Relaxed structures: KBaHgSb

Films of KBaHgSb with (110) faces were cut to different thicknesses. Each has the bulk's composition, and bare surfaces. The in-plane lattice was held at the bulk's, and all atoms relaxed.

KBaHgSb (F-43m), relaxed in r2SCAN+rVV10:
{"group": "F-43m", "cell": {"a": 8.241}, "sites": [["Ba", "4b", 0, 0, 0.5], ["Hg", "4c", 0.25, 0.25, 0.25], ["K", "4a", 0, 0, 0], ["Sb", "4d", 0.25, 0.25, 0.75]]}

The (110) surface of KBaHgSb (F-43m), 5.8 Å film, relaxed in HSE06:
8
Lattice="8.3487 0 0 0 5.9035 0 0 0 15.8896" pbc="T T F"
K 4.002 2.952 5.957
Hg 6.637 0 6.37
Sb 1.763 0 6.783
Ba 0.121 2.952 6.887
Ba 4.295 0 9.002
Sb 5.937 2.952 9.107
Hg 2.463 2.952 9.52
K 8.177 0 9.932

The (110) surface of KBaHgSb (F-43m), 5.8 Å film, relaxed in PBEsol:
8
Lattice="8.172 0 0 0 5.7785 0 0 0 15.8896" pbc="T T F"
K 3.977 2.889 5.992
Hg 6.452 0 6.682
Sb 1.764 0 6.798
Ba 0.065 2.889 6.757
Ba 4.151 0 9.132
Sb 5.85 2.889 9.092
Hg 2.366 2.889 9.208
K 8.063 0 9.897

The (110) surface of KBaHgSb (F-43m), 5.8 Å film, relaxed in r2SCAN:
8
Lattice="8.3193 0 0 0 5.8826 0 0 0 15.8896" pbc="T T F"
K 4.029 2.941 6
Hg 6.542 0 6.525
Sb 1.814 0 6.796
Ba 0.094 2.941 6.762
Ba 4.254 0 9.128
Sb 5.973 2.941 9.094
Hg 2.382 2.941 9.365
K 8.189 0 9.889

The (110) surface of KBaHgSb (F-43m), 5.8 Å film, relaxed in r2SCAN+rVV10:
8
Lattice="8.2413 0 0 0 5.8275 0 0 0 15.8896" pbc="T T F"
K 4.016 2.914 6.017
Hg 6.438 0 6.603
Ba 0.078 2.914 6.689
Sb 1.831 0 6.809
Sb 5.951 2.914 9.081
Ba 4.198 0 9.201
Hg 2.318 2.914 9.287
K 8.136 0 9.873

The (110) surface of KBaHgSb (F-43m), 8.7 Å film, relaxed in HSE06:
12
Lattice="8.3487 0 0 0 5.9035 0 0 0 18.7793" pbc="T T F"
K 4.063 2.952 6.122
Hg 6.344 0 6.444
Sb 1.976 0 6.556
Ba 0.17 2.952 6.674
Ba 4.099 0 9.39
K 8.273 0 9.39
Hg 2.301 2.952 9.39
Sb 6.139 2.952 9.39
Ba 0.17 2.952 12.106
Sb 1.976 0 12.224
Hg 6.344 0 12.336
K 4.063 2.952 12.657

The (110) surface of KBaHgSb (F-43m), 8.7 Å film, relaxed in PBEsol:
12
Lattice="8.172 0 0 0 5.7785 0 0 0 18.7793" pbc="T T F"
K 4.013 2.889 6.169
Sb 1.945 0 6.583
Hg 6.211 0 6.664
Ba 0.128 2.889 6.699
Ba 3.999 0 9.39
K 8.142 0 9.39
Hg 2.215 2.889 9.39
Sb 5.996 2.889 9.39
Hg 6.211 0 12.116
Ba 0.128 2.889 12.08
Sb 1.945 0 12.196
K 4.013 2.889 12.61

The (110) surface of KBaHgSb (F-43m), 8.7 Å film, relaxed in r2SCAN:
12
Lattice="8.3193 0 0 0 5.8826 0 0 0 18.7793" pbc="T T F"
K 4.078 2.941 6.151
Sb 1.983 0 6.545
Hg 6.31 0 6.556
Ba 0.153 2.941 6.649
Ba 4.069 0 9.39
K 8.266 0 9.39
Hg 2.245 2.941 9.39
Sb 6.127 2.941 9.39
Ba 0.153 2.941 12.13
Sb 1.983 0 12.235
Hg 6.31 0 12.223
K 4.078 2.941 12.628

The (110) surface of KBaHgSb (F-43m), 8.7 Å film, relaxed in r2SCAN+rVV10:
12
Lattice="8.2413 0 0 0 5.8275 0 0 0 18.7793" pbc="T T F"
K 4.056 2.914 6.156
Sb 1.981 0 6.553
Hg 6.232 0 6.617
Ba 0.14 2.914 6.649
Ba 4.029 0 9.39
K 8.204 0 9.39
Hg 2.207 2.914 9.39
Sb 6.07 2.914 9.39
Ba 0.14 2.914 12.13
Sb 1.981 0 12.227
Hg 6.232 0 12.162
K 4.056 2.914 12.624

The (110) surface of KBaHgSb (F-43m), 11.6 Å film, relaxed in HSE06:
16
Lattice="8.3487 0 0 0 5.9035 0 0 0 21.6689" pbc="T T F"
K 4.087 2.952 6.099
Hg 6.357 0 6.477
Ba 0.125 2.952 6.516
Sb 1.985 0 6.66
Sb 6.183 2.952 9.132
Hg 2.193 2.952 9.223
Ba 4.151 0 9.41
K 8.313 0 9.509
K 4.139 2.952 12.16
Ba 8.325 2.952 12.259
Hg 6.368 0 12.446
Sb 2.009 0 12.537
Sb 6.16 2.952 15.009
Ba 4.299 0 15.153
Hg 2.182 2.952 15.192
K 8.261 0 15.57

The (110) surface of KBaHgSb (F-43m), 11.6 Å film, relaxed in PBEsol:
16
Lattice="8.172 0 0 0 5.7785 0 0 0 21.6689" pbc="T T F"
K 4.035 2.889 6.136
Ba 0.081 2.889 6.557
Hg 6.22 0 6.731
Sb 1.952 0 6.751
Sb 6.033 2.889 9.143
Hg 2.175 2.889 9.155
Ba 4.047 0 9.496
K 8.145 0 9.567
K 4.059 2.889 12.102
Ba 8.133 2.889 12.173
Sb 1.947 0 12.526
Hg 6.261 0 12.514
Hg 2.134 2.889 14.937
Sb 6.038 2.889 14.917
Ba 4.167 0 15.112
K 8.121 0 15.532

The (110) surface of KBaHgSb (F-43m), 11.6 Å film, relaxed in r2SCAN:
16
Lattice="8.3193 0 0 0 5.8826 0 0 0 21.6689" pbc="T T F"
K 4.095 2.941 6.122
Ba 0.11 2.941 6.505
Hg 6.333 0 6.571
Sb 1.986 0 6.665
Sb 6.168 2.941 9.141
Hg 2.172 2.941 9.216
Ba 4.125 0 9.431
K 8.286 0 9.523
K 4.127 2.941 12.146
Ba 8.285 2.941 12.237
Sb 2.008 0 12.527
Hg 6.331 0 12.453
Sb 6.146 2.941 15.004
Hg 2.174 2.941 15.097
Ba 4.27 0 15.164
K 8.255 0 15.547

The (110) surface of KBaHgSb (F-43m), 11.6 Å film, relaxed in r2SCAN+rVV10:
16
Lattice="8.2413 0 0 0 5.8275 0 0 0 21.6689" pbc="T T F"
K 4.073 2.914 6.131
Ba 0.096 2.914 6.507
Hg 6.241 0 6.648
Sb 1.992 0 6.703
Sb 6.108 2.914 9.144
Hg 2.158 2.914 9.198
Ba 4.085 0 9.484
K 8.213 0 9.535
K 4.092 2.914 12.134
Ba 8.206 2.914 12.185
Sb 1.987 0 12.524
Hg 6.279 0 12.471
Hg 2.12 2.914 15.021
Sb 6.113 2.914 14.966
Ba 4.217 0 15.162
K 8.193 0 15.538

The (110) surface of KBaHgSb (F-43m), 14.4 Å film, relaxed in HSE06:
20
Lattice="8.3487 0 0 0 5.9035 0 0 0 24.5586" pbc="T T F"
K 4.07 2.952 6.078
Hg 6.493 0 6.404
Sb 1.909 0 6.537
Ba 0.149 2.952 6.564
Ba 4.133 0 9.226
Sb 6.193 2.952 9.229
Hg 2.174 2.952 9.349
K 8.308 0 9.483
Sb 2.154 0 12.279
Hg 6.105 0 12.279
Ba 0.015 2.952 12.279
K 4.185 2.952 12.279
K 8.308 0 15.076
Hg 2.174 2.952 15.209
Ba 4.133 0 15.333
Sb 6.193 2.952 15.329
Sb 1.909 0 18.022
Ba 0.149 2.952 17.994
Hg 6.493 0 18.155
K 4.07 2.952 18.48

The (110) surface of KBaHgSb (F-43m), 14.4 Å film, relaxed in PBEsol:
20
Lattice="8.172 0 0 0 5.7785 0 0 0 24.5586" pbc="T T F"
K 4.016 2.889 6.188
Sb 1.859 0 6.641
Ba 0.102 2.889 6.629
Hg 6.373 0 6.686
Ba 4.041 0 9.296
Sb 6.065 2.889 9.29
Hg 2.111 2.889 9.352
K 8.149 0 9.573
Sb 2.132 0 12.279
Hg 5.962 0 12.279
Ba 0.017 2.889 12.279
K 4.092 2.889 12.279
K 8.149 0 14.986
Hg 2.111 2.889 15.207
Ba 4.041 0 15.263
Sb 6.065 2.889 15.268
Sb 1.859 0 17.918
Hg 6.373 0 17.872
Ba 0.102 2.889 17.93
K 4.016 2.889 18.371

The (110) surface of KBaHgSb (F-43m), 14.4 Å film, relaxed in r2SCAN:
20
Lattice="8.3193 0 0 0 5.8826 0 0 0 24.5586" pbc="T T F"
K 4.082 2.941 6.11
Sb 1.921 0 6.545
Hg 6.449 0 6.517
Ba 0.133 2.941 6.548
Sb 6.18 2.941 9.241
Ba 4.11 0 9.255
Hg 2.145 2.941 9.338
K 8.285 0 9.492
Sb 2.139 0 12.279
Hg 6.101 0 12.279
Ba 0.016 2.941 12.279
K 4.167 2.941 12.279
K 8.285 0 15.067
Hg 2.145 2.941 15.221
Ba 4.11 0 15.303
Sb 6.18 2.941 15.318
Sb 1.921 0 18.014
Hg 6.449 0 18.041
Ba 0.133 2.941 18.01
K 4.082 2.941 18.448

The (110) surface of KBaHgSb (F-43m), 14.4 Å film, relaxed in r2SCAN+rVV10:
20
Lattice="8.2413 0 0 0 5.8275 0 0 0 24.5586" pbc="T T F"
K 4.06 2.914 6.147
Sb 1.917 0 6.583
Hg 6.369 0 6.605
Ba 0.12 2.914 6.563
Ba 4.07 0 9.293
Hg 2.112 2.914 9.348
Sb 6.128 2.914 9.267
K 8.215 0 9.515
Sb 2.119 0 12.279
Hg 6.051 0 12.279
Ba 0.014 2.914 12.279
K 4.127 2.914 12.279
K 8.215 0 15.044
Hg 2.112 2.914 15.21
Ba 4.07 0 15.265
Sb 6.128 2.914 15.292
Sb 1.917 0 17.976
Hg 6.369 0 17.954
Ba 0.12 2.914 17.995
K 4.06 2.914 18.411
